Computed properties of Mn6AuInC2 (P4/mmm)

This crystal was derived from Mn6AuGaC2 (P4/mmm; itself made from Mn3ZnC by substitution) by replacing Ga by In.

The geometry is from PBE (our DFT code, 420 eV cutoff) under symmetry constraints. Single-point runs followed with r2SCAN (our DFT code). Values from the machine-learned potential MACE-MPA-0 follow a separate relaxation.

Computing times, on virtual CPUs of a shared Intel Xeon (Granite Rapids) server
Method | k-points | One run
PBE (our DFT code) | 8×8×4 | 2 min on 4 CPUs
r2SCAN (our DFT code) | 8×8×4 | 2.5 min on 2 CPUs
MACE-MPA-0 | n/a | under 1 s on 1 CPU
One run is the wall time to compute the 10-atom cell from scratch, at fixed geometry with those k-points, plus any analysis of its bands, orbitals and charges, which differs between methods.

The density of states is a broadened average over interpolated bands, and can be 20% or more from the value at the Fermi level itself. The formation energy's elemental references include diamond-cubic C and antiferromagnetic fcc Mn. Bulk Mn6AuInC2 was computed with parallel spins. At its relaxed geometry under PBE, the lower of two antiparallel starts ends about 25 meV per magnetic atom higher, and no other order was tried.

The crystal is tetragonal (P4/mmm). Its primitive cell in POSCAR format:
Mn6AuInC2
1.0
0 0 3.973
-3.973 0 0
0 -7.8292 0
C Mn In Au
2 6 1 1
Direct
0.5 0.5 0.2517
0.5 0.5 0.7483
0.5 0.5 0
0.5 0 0.2523
0 0.5 0.2523
0.5 0.5 0.5
0.5 0 0.7477
0 0.5 0.7477
0 0 0.5
0 0 0

Property | PBE | MACE-MPA-0 | r2SCAN
Formation energy (eV/atom) | −0.029 | −0.054 | n/a
Spin moment per atom (μB) | 1.44 | n/a | 1.97
Volume per atom (Å³) | 12.36 | 12.61 | n/a
Bulk modulus (GPa) | n/a | 134 | n/a
Density of states at E_F (states/eV per atom) | 0.69 | n/a | 0.41

It has no band gap in PBE, and the states at the Fermi level are mainly Mn d. Local-orbital PBE in the program CP2K has no result, as it didn't converge within the allowed steps.

At 0 K, MACE-MPA-0 finds no imaginary vibration in a supercell of 40 atoms.